Monoclinic Ti3GaAl2 from first principles

The starting structure is that of TiAl (P4/mmm), with 1/3 of the Al replaced by Ga in one ordered arrangement.

We optimised the atoms and lattice with plane-wave r2SCAN in VASP, keeping the symmetry. For comparison we relaxed it with PBEsol (VASP) and the machine-learned potential SevenNet-0.

Computing times, on virtual CPUs of a shared Intel Xeon server
Method | k-points | One run
r2SCAN (VASP) | 11×11×7 | not given
r2SCAN (GPAW) | 11×11×7 | 4.2 min on 8 CPUs
PBEsol (VASP) | 11×11×7 | not given
SevenNet-0 | n/a | under 1 s on 1 CPU
One run is the wall time to compute the 6-atom cell from scratch, at fixed geometry with those k-points, plus any analysis of its bands, orbitals and charges, which differs between methods.

The density of states is a broadened average over interpolated bands, and can be 20% or more from the value at the Fermi level itself.

data_Ti3GaAl2
_symmetry_space_group_name_H-M 'C2/m'
_symmetry_Int_Tables_number 12
_cell_length_a 8.992
_cell_length_b 3.959
_cell_length_c 5.657
_cell_angle_alpha 90
_cell_angle_beta 109.34
_cell_angle_gamma 90
loop_
_atom_site_label
_atom_site_fract_x
_atom_site_fract_y
_atom_site_fract_z
Al1 0.3328 0 0.1654
Ti1 0 0 0
Ti2 0.3326 0 0.6662
Ga1 0 0 0.5

Method | Formation energy (eV/atom) | Volume per atom (Å³) | Bulk modulus (GPa) | Density of states at E_F (states/eV per atom)
r2SCAN | −0.481 | 15.83 | n/a | 0.74
PBEsol | −0.451 | 15.52 | n/a | 0.86
SevenNet-0 | −0.487 | 16.01 | 116 | n/a

It has no band gap in r2SCAN, and the states at the Fermi level are mainly Ti d.

At 0 K, SevenNet-0 finds no imaginary vibration in a supercell of 48 atoms.